Relaxed structures: Ti2Pt2Cu2InAl

In Ti2Pt2Cu2InAl, every Pt atom was replaced by Ni, Ag or Au. Each began in the structure of Ti2Pt2Cu2InAl, and the atoms and the lattice relaxed within its symmetry.

Ti2Pt2Cu2InAl (P-4m2), relaxed in rVV10 (VASP):
{"group": "P-4m2", "cell": {"a": 4.392, "c": 6.519}, "sites": [["Al", "1d", 0, 0, 0.5], ["Cu", "2g", 0, 0.5, 0.7319], ["In", "1b", 0.5, 0.5, 0], ["Pt", "2g", 0, 0.5, 0.2727], ["Ti", "1a", 0, 0, 0], ["Ti", "1c", 0.5, 0.5, 0.5]]}

Ti2Pt2Cu2InAl (P-4m2), relaxed in r2SCAN+rVV10 (our DFT code):
{"group": "P-4m2", "cell": {"a": 4.326, "c": 6.369}, "sites": [["Al", "1d", 0, 0, 0.5], ["Cu", "2g", 0, 0.5, 0.7314], ["In", "1b", 0.5, 0.5, 0], ["Pt", "2g", 0, 0.5, 0.2707], ["Ti", "1a", 0, 0, 0], ["Ti", "1c", 0.5, 0.5, 0.5]]}

Ti2Ni2Cu2InAl (P-4m2), relaxed in rVV10 (VASP):
{"group": "P-4m2", "cell": {"a": 4.29, "c": 6.166}, "sites": [["Al", "1d", 0, 0, 0.5], ["Cu", "2g", 0, 0.5, 0.7308], ["In", "1b", 0.5, 0.5, 0], ["Ni", "2g", 0, 0.5, 0.2713], ["Ti", "1a", 0, 0, 0], ["Ti", "1c", 0.5, 0.5, 0.5]]}

Ti2Ni2Cu2InAl (P-4m2), relaxed in BEEF-vdW (VASP):
{"group": "P-4m2", "cell": {"a": 4.29, "c": 6.16}, "sites": [["Al", "1d", 0, 0, 0.5], ["Cu", "2g", 0, 0.5, 0.7314], ["In", "1b", 0.5, 0.5, 0], ["Ni", "2g", 0, 0.5, 0.2709], ["Ti", "1a", 0, 0, 0], ["Ti", "1c", 0.5, 0.5, 0.5]]}

Ti2Ag2Cu2InAl (P-4m2), relaxed in PBEsol (our DFT code):
{"group": "P-4m2", "cell": {"a": 4.411, "c": 6.35}, "sites": [["Ag", "2g", 0, 0.5, 0.265], ["Al", "1d", 0, 0, 0.5], ["Cu", "2g", 0, 0.5, 0.7332], ["In", "1b", 0.5, 0.5, 0], ["Ti", "1a", 0, 0, 0], ["Ti", "1c", 0.5, 0.5, 0.5]]}

Ti2Ag2Cu2InAl (P-4m2), relaxed in rVV10 (VASP):
{"group": "P-4m2", "cell": {"a": 4.487, "c": 6.506}, "sites": [["Ag", "2g", 0, 0.5, 0.2655], ["Al", "1d", 0, 0, 0.5], ["Cu", "2g", 0, 0.5, 0.732], ["In", "1b", 0.5, 0.5, 0], ["Ti", "1a", 0, 0, 0], ["Ti", "1c", 0.5, 0.5, 0.5]]}

Ti2Ag2Cu2InAl (P-4m2), relaxed in BEEF-vdW (VASP):
{"group": "P-4m2", "cell": {"a": 4.488, "c": 6.519}, "sites": [["Ag", "2g", 0, 0.5, 0.2651], ["Al", "1d", 0, 0, 0.5], ["Cu", "2g", 0, 0.5, 0.7323], ["In", "1b", 0.5, 0.5, 0], ["Ti", "1a", 0, 0, 0], ["Ti", "1c", 0.5, 0.5, 0.5]]}

Ti2Ag2Cu2InAl (P-4m2), relaxed in r2SCAN+rVV10 (our DFT code):
{"group": "P-4m2", "cell": {"a": 4.424, "c": 6.356}, "sites": [["Ag", "2g", 0, 0.5, 0.2649], ["Al", "1d", 0, 0, 0.5], ["Cu", "2g", 0, 0.5, 0.7335], ["In", "1b", 0.5, 0.5, 0], ["Ti", "1a", 0, 0, 0], ["Ti", "1c", 0.5, 0.5, 0.5]]}

Ti2Ag2Cu2InAl (P-4m2), relaxed in HSE06 (our DFT code):
{"group": "P-4m2", "cell": {"a": 4.419, "c": 6.493}, "sites": [["Ag", "2g", 0, 0.5, 0.2643], ["Al", "1d", 0, 0, 0.5], ["Cu", "2g", 0, 0.5, 0.7348], ["In", "1b", 0.5, 0.5, 0], ["Ti", "1a", 0, 0, 0], ["Ti", "1c", 0.5, 0.5, 0.5]]}

Ti2Au2Cu2InAl (P-4m2), relaxed in PBEsol (our DFT code):
{"group": "P-4m2", "cell": {"a": 4.425, "c": 6.352}, "sites": [["Al", "1d", 0, 0, 0.5], ["Au", "2g", 0, 0.5, 0.2715], ["Cu", "2g", 0, 0.5, 0.7352], ["In", "1b", 0.5, 0.5, 0], ["Ti", "1a", 0, 0, 0], ["Ti", "1c", 0.5, 0.5, 0.5]]}

Ti2Au2Cu2InAl (P-4m2), relaxed in rVV10 (VASP):
{"group": "P-4m2", "cell": {"a": 4.509, "c": 6.504}, "sites": [["Al", "1d", 0, 0, 0.5], ["Au", "2g", 0, 0.5, 0.2722], ["Cu", "2g", 0, 0.5, 0.7353], ["In", "1b", 0.5, 0.5, 0], ["Ti", "1a", 0, 0, 0], ["Ti", "1c", 0.5, 0.5, 0.5]]}

Ti2Au2Cu2InAl (P-4m2), relaxed in BEEF-vdW (VASP):
{"group": "P-4m2", "cell": {"a": 4.503, "c": 6.494}, "sites": [["Al", "1d", 0, 0, 0.5], ["Au", "2g", 0, 0.5, 0.2721], ["Cu", "2g", 0, 0.5, 0.7352], ["In", "1b", 0.5, 0.5, 0], ["Ti", "1a", 0, 0, 0], ["Ti", "1c", 0.5, 0.5, 0.5]]}

Ti2Au2Cu2InAl (P-4m2), relaxed in r2SCAN+rVV10 (our DFT code):
{"group": "P-4m2", "cell": {"a": 4.433, "c": 6.365}, "sites": [["Al", "1d", 0, 0, 0.5], ["Au", "2g", 0, 0.5, 0.2719], ["Cu", "2g", 0, 0.5, 0.7355], ["In", "1b", 0.5, 0.5, 0], ["Ti", "1a", 0, 0, 0], ["Ti", "1c", 0.5, 0.5, 0.5]]}

Ti2Au2Cu2InAl (P-4m2), relaxed in HSE06 (our DFT code):
{"group": "P-4m2", "cell": {"a": 4.436, "c": 6.45}, "sites": [["Al", "1d", 0, 0, 0.5], ["Au", "2g", 0, 0.5, 0.2715], ["Cu", "2g", 0, 0.5, 0.7361], ["In", "1b", 0.5, 0.5, 0], ["Ti", "1a", 0, 0, 0], ["Ti", "1c", 0.5, 0.5, 0.5]]}

Ti2Ni2Cu2InAl (P-4m2), held on the lattice of Ti2Pt2Cu2InAl, relaxed in r2SCAN (our DFT code):
{"group": "P-4m2", "cell": {"a": 4.341, "c": 6.389}, "sites": [["Al", "1d", 0, 0, 0.5], ["Cu", "2g", 0, 0.5, 0.7288], ["In", "1b", 0.5, 0.5, 0], ["Ni", "2g", 0, 0.5, 0.2742], ["Ti", "1a", 0, 0, 0], ["Ti", "1c", 0.5, 0.5, 0.5]]}

Ti2Ni2Cu2InAl (P-4m2), held on the lattice of Ti2Pt2Cu2InAl, relaxed in PBEsol (our DFT code):
{"group": "P-4m2", "cell": {"a": 4.316, "c": 6.369}, "sites": [["Al", "1d", 0, 0, 0.5], ["Cu", "2g", 0, 0.5, 0.7297], ["In", "1b", 0.5, 0.5, 0], ["Ni", "2g", 0, 0.5, 0.2737], ["Ti", "1a", 0, 0, 0], ["Ti", "1c", 0.5, 0.5, 0.5]]}

Ti2Ni2Cu2InAl (P-4m2), held on the lattice of Ti2Pt2Cu2InAl, relaxed in rVV10 (VASP):
{"group": "P-4m2", "cell": {"a": 4.392, "c": 6.52}, "sites": [["Al", "1d", 0, 0, 0.5], ["Cu", "2g", 0, 0.5, 0.7289], ["In", "1b", 0.5, 0.5, 0], ["Ni", "2g", 0, 0.5, 0.2757], ["Ti", "1a", 0, 0, 0], ["Ti", "1c", 0.5, 0.5, 0.5]]}

Ti2Ni2Cu2InAl (P-4m2), held on the lattice of Ti2Pt2Cu2InAl, relaxed in BEEF-vdW (VASP):
{"group": "P-4m2", "cell": {"a": 4.387, "c": 6.478}, "sites": [["Al", "1d", 0, 0, 0.5], ["Cu", "2g", 0, 0.5, 0.7293], ["In", "1b", 0.5, 0.5, 0], ["Ni", "2g", 0, 0.5, 0.2751], ["Ti", "1a", 0, 0, 0], ["Ti", "1c", 0.5, 0.5, 0.5]]}

Ti2Ni2Cu2InAl (P-4m2), held on the lattice of Ti2Pt2Cu2InAl, relaxed in r2SCAN+rVV10 (our DFT code):
{"group": "P-4m2", "cell": {"a": 4.326, "c": 6.369}, "sites": [["Al", "1d", 0, 0, 0.5], ["Cu", "2g", 0, 0.5, 0.7294], ["In", "1b", 0.5, 0.5, 0], ["Ni", "2g", 0, 0.5, 0.2735], ["Ti", "1a", 0, 0, 0], ["Ti", "1c", 0.5, 0.5, 0.5]]}

Ti2Ni2Cu2InAl (P-4m2), held on the lattice of Ti2Pt2Cu2InAl, relaxed in HSE06 (our DFT code):
{"group": "P-4m2", "cell": {"a": 4.357, "c": 6.335}, "sites": [["Al", "1d", 0, 0, 0.5], ["Cu", "2g", 0, 0.5, 0.7313], ["In", "1b", 0.5, 0.5, 0], ["Ni", "2g", 0, 0.5, 0.2729], ["Ti", "1a", 0, 0, 0], ["Ti", "1c", 0.5, 0.5, 0.5]]}
